Orthorhombic CsHgSbS3 from first principles

This crystal was derived from CsHgSbSe3 (Cmc21) by replacing Se by S.

The geometry is from LDA (VASP, 450 eV cutoff) under symmetry constraints. Single-point runs followed with the hybrid HSE06@PBE (GPAW). Values from the machine-learned potential PET-OMat-S follow a separate relaxation.

Computing times, on virtual CPUs of a shared server
Method | k-points | One run
LDA (VASP) | 6×6×2 | not given
LAK (VASP) | 6×6×2 | not given
HSE06@PBE (GPAW) | 3×3×1 | 4.8 min on 4 CPUs
PET-OMat-S | n/a | under 1 s on 1 CPU
One run is the wall time to compute the 12-atom cell from scratch, at fixed geometry with those k-points, plus any analysis of its bands, orbitals and charges, which differs between methods.

A machine-learned potential finds that this structure, once disturbed, distorts and gains at least 28 meV per atom. The HSE06@PBE k-mesh misses a band edge, which was reached by a step of 0.18 eV along the LDA bands. Spin-orbit coupling is left out of the properties listed below, though the crystal holds Hg. The formation energy's elemental references include the S8 molecule. In LDA, the conduction edge lies off the points of symmetry and was only roughly located, which at times puts the electron mass 10% or more off.

Method | Band gap (eV) | Formation energy (eV/atom) | Volume per atom (Å³) | Harmonic-mean electron mass (m_e)
LDA | 1.17 | −0.621 | 27.37 | 0.278
HSE06@PBE | 1.98 | n/a | n/a | n/a
PET-OMat-S | n/a | −0.501 | 31.65 | n/a

In LDA the gap is indirect; the valence edge is mainly S p.

At 0 K, PET-OMat-S finds it unstable, with imaginary vibration at the zone centre (down to 101i cm⁻¹).

data_CsHgSbS3
_symmetry_space_group_name_H-M 'Cmc21'
_symmetry_Int_Tables_number 36
_cell_length_a 4.06
_cell_length_b 14.803
_cell_length_c 10.93
_cell_angle_alpha 90
_cell_angle_beta 90
_cell_angle_gamma 90
loop_
_atom_site_label
_atom_site_fract_x
_atom_site_fract_y
_atom_site_fract_z
S1 0 0.6216 0.0359
S2 0 0.6247 0.4511
S3 0 0.0513 0.7774
Sb1 0 0.0003 0.4959
Cs1 0 0.2661 0.2473
Hg1 0 0.5589 0.2421